Relaxed structures: Ga5AlN4P2

The amount of O in Ga5AlN4P2 was varied, by putting it in place of one N atom (site 4 of 4) in cells of 36 and 12 atoms. In each cell the atoms and the lattice relaxed.

O substituting for N (site 4 of 4) in Ga5AlN4P2 (P3m1), 8.33% O, relaxed in PBE (Quantum ESPRESSO):
{"group": "P31m", "cell": {"a": 5.956, "c": 17.016}, "sites": [["Al", "3c", 0, 0.6668, 0.6554], ["Ga", "1a", 0, 0, 0.1591], ["Ga", "1a", 0, 0, 0.5107], ["Ga", "1a", 0, 0, 0.8548], ["Ga", "2b", "1/3", "2/3", 0.1602], ["Ga", "2b", "1/3", "2/3", 0.5106], ["Ga", "2b", "1/3", "2/3", 0.8575], ["Ga", "3c", 0, 0.6517, 0.0094], ["Ga", "3c", 0, 0.6671, 0.3097], ["N", "1a", 0, 0, 0.2752], ["N", "1a", 0, 0, 0.6281], ["N", "2b", "1/3", "2/3", 0.2758], ["N", "2b", "1/3", "2/3", 0.628], ["N", "2b", "1/3", "2/3", 0.9742], ["N", "3c", 0, 0.6672, 0.1247], ["O", "1a", 0, 0, 0.9743], ["P", "3c", 0, 0.6648, 0.7962], ["P", "3c", 0, 0.6668, 0.4497]]}

O substituting for N (site 4 of 4) in Ga5AlN4P2 (P3m1), 25% O, relaxed in PBE (Quantum ESPRESSO):
12
Lattice="3.4754 0 0 -1.7377 -3.0098 0 0 0 -16.9963" pbc="T T T"
Ga 1.738 -1.003 -16.83
N 1.738 -1.003 -14.848
Ga 0 -2.007 -14.259
N 0 -2.007 -12.292
Ga 1.738 -1.003 -11.725
P 1.738 -1.003 -9.34
Ga 0 -2.007 -8.33
N 0 -2.007 -6.329
Al 1.738 -1.003 -5.876
P 1.738 -1.003 -3.471
Ga 0 -2.007 -2.473
O 0 -2.007 -0.454
